Crystal record: Mg2MnFeAs2 (P-4m2)

This crystal was derived from Na2MnFeAs2 (P-4m2; itself made from NaFeAs by substitution) by replacing Na by Mg.

Method
The geometry is from PBE+D3(BJ) (GPAW, 550 eV cutoff) under symmetry constraints. Single-point runs followed with r2SCAN+rVV10 (VASP). Values from LDA (VASP) follow a separate relaxation.

Computing times, on virtual CPUs of a shared server
Method | k-points | One run
PBE+D3(BJ) (GPAW) | 9×9×5 | 86 s on 8 CPUs
LDA (VASP) | 9×9×5 | not given
r2SCAN+rVV10 (VASP) | 9×9×5 | not given
One run is the wall time to compute the 6-atom cell from scratch, at fixed geometry with those k-points, plus any analysis of its bands, orbitals and charges, which differs between methods.

The density of states is a broadened average over interpolated bands, and can be 20% or more from the value at the Fermi level itself. The formation energy's elemental references include antiferromagnetic fcc Mn. The spins were started parallel, and another order may lie lower.

Properties
Property | Method and value
Formation energy (eV/atom) | PBE+D3(BJ) gives −0.368
Spin moment per atom (μB) | PBE+D3(BJ) gives 0.92, r2SCAN+rVV10 gives 1.03, LDA gives 0.00
Volume per atom (Å³) | PBE+D3(BJ) gives 15.76
Density of states at E_F (states/eV per atom) | PBE+D3(BJ) gives 0.55, r2SCAN+rVV10 gives 0.27, LDA gives 0.74

It has no band gap in PBE+D3(BJ), and the states at the Fermi level are mainly Fe d and Mn d.

Structure
The crystal is tetragonal (P-4m2). Its primitive cell in POSCAR format:
Mg2MnFeAs2
1.0
3.8477 0 0
0 3.8477 0
0 0 6.3886
Mg Mn Fe As
2 1 1 2
Direct
0.5 0 0.3295
0 0.5 0.6705
0 0 0
0.5 0.5 0
0 0.5 0.2546
0.5 0 0.7454